Crystal record: TlInTe5 (C2)

TlInTe5 was modelled from Ga2Te5 (I4/m) by replacing 50% of the Ga by In in an ordered pattern, then replacing Ga by Tl, then rearranging the In and Tl atoms into a pattern of space group C2.

PBEsol: plane-wave DFT (our DFT code), gave the structure
PBE0: hybrid DFT (our DFT code), at the PBEsol geometry
MACE-MPA-0: machine-learned potential, relaxed for itself

Computing times, on virtual CPUs of a shared Intel Xeon (Granite Rapids) server
Method | k-points | One run
PBEsol (our DFT code) | 3×3×3 | 3.1 min on 4 CPUs
r2SCAN+D3(BJ) (GPAW) | 3×3×3 | not given
PBE0 (our DFT code) | 2×2×2 | 12 min on 6 CPUs
MACE-MPA-0 | n/a | under 1 s on 1 CPU
One run is the wall time to compute the 21-atom cell from scratch, at fixed geometry with those k-points, plus any analysis of its bands, orbitals and charges, which differs between methods.

Spin-orbit coupling is left out of the properties listed below, though the crystal holds Te and Tl.

The crystal is monoclinic, C2 (No. 5), with a = 11.278 Å, b = 22.074 Å, c = 7.973 Å, β = 135.0°. Its sites are In 2b (0, 0.0835, 1/2), 2b (0, 0.4170, 1/2), 2b (0, 0.5828, 1/2); Tl 2b (0, 0.7497, 1/2), 2b (0, 0.9169, 1/2), 2b (0, 0.2501, 1/2); Te 4c (0.3195, 0.0001, 0.117), 4c (0.3132, 0.3335, 0.103), 4c (0.3165, 0.6641, 0.111), 4c (0.2942, 0.1631, 0.478), 4c (0.2056, 0.0030, 0.522), 4c (0.2060, 0.3362, 0.523), 2a (0, 0.0013, 0), 2a (0, 0.3348, 0), 2a (0, 0.6638, 0).

Method | Band gap (eV) | Formation energy (eV/atom) | Volume per atom (Å³) | Bulk modulus (GPa)
PBEsol | 0.21 | −0.106 | 33.43 | 19
PBE0 | 1.24 | n/a | n/a | n/a
MACE-MPA-0 | n/a | −0.158 | 36.21 | n/a

The PBEsol gap is so narrow that the bands may be crossed or inverted.

At 0 K, PBEsol finds no imaginary vibration at the zone centre, though MACE-MPA-0 finds a vibration that is very soft or unstable.